Tetragonal Sr2Cu2CdO2S2 from first principles

Sr2Cu2CdO2S2 was modelled from Sr2Cu2ZnO2S2 (I4/mmm) by replacing Zn by Cd.

r2SCAN: meta-GGA DFT (our DFT code), gave the structure
HSE06: hybrid DFT (our DFT code), at the r2SCAN geometry
PBEsol: plane-wave DFT (Quantum ESPRESSO), relaxed for itself

Computing times, on virtual CPUs of a shared AMD EPYC server
Method | k-points | One run
r2SCAN (our DFT code) | 8×8×8 | 76 s on 1 CPU
r2SCAN (GPAW) | 8×8×8 | not given
PBEsol (Quantum ESPRESSO) | 8×8×8 | not given
MS2 (VASP) | 8×8×8 | not given
OFR2 (VASP) | 8×8×8 | not given
HISS (our DFT code) | 4×4×4 | 39 s on 2 CPUs
HSE06 (our DFT code) | 4×4×4 | 41 s on 2 CPUs
One run is the wall time to compute the 9-atom cell from scratch, at fixed geometry with those k-points, plus any analysis of its bands, orbitals and charges, which differs between methods.

A machine-learned potential finds that this structure, once disturbed, distorts and gains at least 38 meV per atom. The formation energy's elemental references include the S8 molecule.

data_Sr2Cu2CdO2S2
_symmetry_space_group_name_H-M 'I4/mmm'
_symmetry_Int_Tables_number 139
_cell_length_a 4.231
_cell_length_b 4.231
_cell_length_c 17.161
_cell_angle_alpha 90
_cell_angle_beta 90
_cell_angle_gamma 90
loop_
_atom_site_label
_atom_site_fract_x
_atom_site_fract_y
_atom_site_fract_z
O1 0 0.5 0
S1 0 0 0.1789
Cu1 0 0.5 0.25
Cd1 0 0 0
Sr1 0 0 0.4063

Sr has 4 O at 2.66 Å; Cd has 4 O at 2.12 Å; Cu has 4 S at 2.44 Å.

Property | r2SCAN | HSE06 | PBEsol
Band gap (eV) | 0.48 | 1.25 | 0.00
Formation energy (eV/atom) | −1.499 | n/a | −1.346
Volume per atom (Å³) | 17.07 | n/a | 16.60
Harmonic-mean electron mass (m_e) | 0.219 | n/a | n/a
Harmonic-mean hole mass (m_e) | 0.60 | n/a | n/a

In r2SCAN the gap is indirect; the valence edge is mainly O p and Cd d. In GPAW, r2SCAN gives a band gap of 0.39 eV. The hybrid HISS in our DFT code disagrees on the band gap, giving 1.98 eV.

At 0 K, local-orbital PBEsol in the program CP2K finds it unstable, with imaginary vibration at the zone centre (down to 50i cm⁻¹).